Relaxed structures: CoNi5

Films of CoNi5 with (11-20) faces were cut to different thicknesses. Each has the bulk's composition, and bare surfaces. The in-plane lattice was held at the bulk's, and all atoms relaxed.

The (11-20) surface of CoNi5 (P-6m2), 3.7 Å film, spin-polarized, relaxed in PBEsol:
18
Lattice="12.0157 0 0 0 4.2426 0 0 0 15.4494" pbc="T T F"
Ni 1.985 0.736 6.583
Ni 6.008 0.737 6.592
Ni 10.03 0.736 6.583
Co 0 2.093 6.611
Ni 4.006 2.089 6.591
Ni 8.01 2.089 6.591
Ni 1.998 2.876 7.725
Ni 6.008 2.874 7.725
Ni 10.018 2.876 7.725
Co 0 4.208 7.725
Ni 4.002 4.196 7.725
Ni 8.013 4.196 7.725
Co 0 2.093 8.838
Ni 1.985 0.736 8.867
Ni 6.008 0.737 8.857
Ni 10.03 0.736 8.867
Ni 4.006 2.089 8.859
Ni 8.01 2.089 8.859

The (11-20) surface of CoNi5 (P-6m2), 3.7 Å film, spin-polarized, relaxed in r2SCAN:
18
Lattice="12.1336 0 0 0 4.2545 0 0 0 15.4494" pbc="T T F"
Ni 2.021 0.735 6.582
Ni 6.067 0.72 6.592
Ni 10.113 0.735 6.582
Co 0 2.141 6.592
Ni 4.055 2.086 6.595
Ni 8.078 2.086 6.595
Co 0 0.008 7.725
Ni 2.023 2.881 7.725
Ni 6.067 2.872 7.725
Ni 10.11 2.881 7.725
Ni 4.037 4.195 7.725
Ni 8.096 4.195 7.725
Ni 2.021 0.735 8.868
Ni 6.067 0.72 8.858
Ni 10.113 0.735 8.868
Co 0 2.141 8.858
Ni 4.055 2.086 8.855
Ni 8.078 2.086 8.855

The (11-20) surface of CoNi5 (P-6m2), 4.9 Å film, spin-polarized, relaxed in PBEsol:
24
Lattice="12.0157 0 0 0 4.2426 0 0 0 16.6742" pbc="T T F"
Ni 1.99 0.738 6.586
Ni 6.008 0.74 6.611
Ni 10.025 0.738 6.586
Co 0 2.065 6.633
Ni 4.005 2.096 6.602
Ni 8.011 2.096 6.602
Ni 1.992 2.86 7.701
Ni 6.008 2.865 7.7
Ni 10.024 2.86 7.701
Co 0 4.215 7.684
Ni 4.001 4.213 7.705
Ni 8.014 4.213 7.705
Ni 1.992 0.738 8.973
Ni 6.008 0.744 8.974
Ni 10.024 0.738 8.973
Co 0 2.093 8.99
Ni 4.001 2.092 8.969
Ni 8.014 2.092 8.969
Co 0 4.186 10.041
Ni 1.99 2.859 10.088
Ni 6.008 2.862 10.063
Ni 10.025 2.859 10.088
Ni 4.005 4.217 10.072
Ni 8.011 4.217 10.072

The (11-20) surface of CoNi5 (P-6m2), 4.9 Å film, spin-polarized, relaxed in r2SCAN:
24
Lattice="12.1336 0 0 0 4.2545 0 0 0 16.6742" pbc="T T F"
Ni 2.018 0.725 6.59
Ni 6.067 0.728 6.608
Ni 10.116 0.725 6.59
Co 0 2.094 6.599
Ni 4.046 2.114 6.591
Ni 8.088 2.114 6.591
Ni 2.017 2.856 7.689
Ni 6.067 2.86 7.698
Ni 10.116 2.856 7.689
Co 0 4.249 7.671
Ni 4.041 4.23 7.707
Ni 8.092 4.23 7.707
Ni 2.017 0.729 8.986
Ni 6.067 0.733 8.976
Ni 10.116 0.729 8.986
Co 0 2.122 9.003
Ni 4.041 2.103 8.967
Ni 8.092 2.103 8.967
Ni 2.018 2.852 10.084
Ni 6.067 2.856 10.066
Ni 10.116 2.852 10.084
Co 0 4.221 10.075
Ni 4.046 4.241 10.083
Ni 8.088 4.241 10.083

The (11-20) surface of CoNi5 (P-6m2), 6.1 Å film, spin-polarized, relaxed in PBEsol:
30
Lattice="12.0157 0 0 0 4.2426 0 0 0 17.8989" pbc="T T F"
Ni 1.983 0.729 6.589
Ni 6.008 0.725 6.602
Ni 10.032 0.729 6.589
Co 0 2.099 6.603
Ni 4.006 2.098 6.6
Ni 8.009 2.098 6.6
Ni 6.008 2.845 7.69
Ni 1.988 2.852 7.694
Ni 10.027 2.852 7.694
Co 0 4.228 7.702
Ni 4.001 4.22 7.694
Ni 8.015 4.22 7.694
Ni 1.992 0.705 8.949
Ni 6.008 0.7 8.949
Ni 10.024 0.705 8.949
Co 0 2.129 8.949
Ni 4.004 2.126 8.949
Ni 8.012 2.126 8.949
Ni 6.008 2.845 10.209
Ni 1.988 2.852 10.205
Ni 10.027 2.852 10.205
Co 0 4.228 10.197
Ni 4.001 4.22 10.205
Ni 8.015 4.22 10.205
Ni 1.983 0.729 11.31
Ni 6.008 0.725 11.297
Ni 10.032 0.729 11.31
Co 0 2.099 11.296
Ni 4.006 2.098 11.299
Ni 8.009 2.098 11.299

The (11-20) surface of CoNi5 (P-6m2), 6.1 Å film, spin-polarized, relaxed in r2SCAN:
30
Lattice="12.1336 0 0 0 4.2545 0 0 0 17.8989" pbc="T T F"
Ni 2.025 0.732 6.59
Ni 6.067 0.744 6.591
Ni 10.109 0.732 6.59
Co 0 2.09 6.585
Ni 4.052 2.093 6.596
Ni 8.082 2.093 6.596
Ni 2.011 2.865 7.691
Ni 6.067 2.862 7.683
Ni 10.123 2.865 7.691
Ni 4.043 4.227 7.69
Ni 8.09 4.227 7.69
Co 0 4.25 7.7
Ni 2.042 0.699 8.949
Ni 6.067 0.697 8.949
Ni 10.092 0.699 8.949
Co 0 2.129 8.949
Ni 4.062 2.144 8.949
Ni 8.072 2.144 8.949
Ni 2.011 2.865 10.208
Ni 6.067 2.862 10.216
Ni 10.123 2.865 10.208
Ni 4.043 4.227 10.209
Ni 8.09 4.227 10.209
Co 0 4.25 10.199
Ni 2.025 0.732 11.309
Ni 6.067 0.744 11.308
Ni 10.109 0.732 11.309
Co 0 2.09 11.314
Ni 4.052 2.093 11.303
Ni 8.082 2.093 11.303

The (11-20) surface of CoNi5 (P-6m2), 7.3 Å film, spin-polarized, relaxed in PBEsol:
36
Lattice="12.0157 0 0 0 4.2426 0 0 0 19.1236" pbc="T T F"
Ni 1.994 0.737 6.586
Ni 6.008 0.739 6.618
Ni 10.022 0.737 6.586
Co 0 2.086 6.613
Ni 4.004 2.092 6.607
Ni 8.012 2.092 6.607
Ni 1.982 2.858 7.708
Ni 6.008 2.857 7.711
Ni 10.034 2.858 7.708
Co 0 4.224 7.678
Ni 4.001 4.21 7.714
Ni 8.015 4.21 7.714
Ni 1.985 0.708 8.945
Ni 10.031 0.708 8.945
Ni 3.997 2.115 8.95
Ni 8.018 2.115 8.95
Ni 6.008 0.712 8.955
Co 0 2.123 8.968
Co 0 0.002 10.156
Ni 1.985 2.83 10.179
Ni 6.008 2.833 10.169
Ni 10.031 2.83 10.179
Ni 3.997 4.236 10.174
Ni 8.018 4.236 10.174
Ni 1.982 0.737 11.416
Ni 6.008 0.736 11.413
Ni 10.034 0.737 11.416
Co 0 2.103 11.446
Ni 4.001 2.089 11.409
Ni 8.015 2.089 11.409
Ni 1.994 2.858 12.538
Ni 6.008 2.861 12.506
Ni 10.022 2.858 12.538
Co 0 4.207 12.511
Ni 4.004 4.213 12.516
Ni 8.012 4.213 12.516

The (11-20) surface of CoNi5 (P-6m2), 7.3 Å film, spin-polarized, relaxed in r2SCAN:
36
Lattice="12.1336 0 0 0 4.2545 0 0 0 19.1236" pbc="T T F"
Ni 2.036 0.734 6.585
Ni 6.067 0.74 6.608
Ni 10.097 0.734 6.585
Co 0 2.079 6.591
Ni 4.052 2.104 6.6
Ni 8.081 2.104 6.6
Ni 2.001 2.871 7.692
Ni 6.067 2.872 7.699
Ni 10.133 2.871 7.692
Co 0 4.242 7.664
Ni 4.043 4.22 7.701
Ni 8.09 4.22 7.701
Ni 2.024 0.701 8.939
Ni 6.067 0.709 8.944
Ni 10.109 0.701 8.939
Ni 4.047 2.131 8.939
Ni 8.087 2.131 8.939
Co 0 2.125 8.972
Ni 4.047 0.004 10.185
Ni 8.087 0.004 10.185
Ni 2.024 2.829 10.185
Ni 6.067 2.836 10.18
Ni 10.109 2.829 10.185
Co 0 4.252 10.151
Ni 2.001 0.744 11.432
Ni 6.067 0.745 11.425
Ni 10.133 0.744 11.432
Ni 4.043 2.093 11.423
Ni 8.09 2.093 11.423
Co 0 2.115 11.46
Ni 2.036 2.862 12.538
Ni 6.067 2.868 12.515
Ni 10.097 2.862 12.538
Co 0 4.206 12.532
Ni 4.052 4.231 12.524
Ni 8.081 4.231 12.524
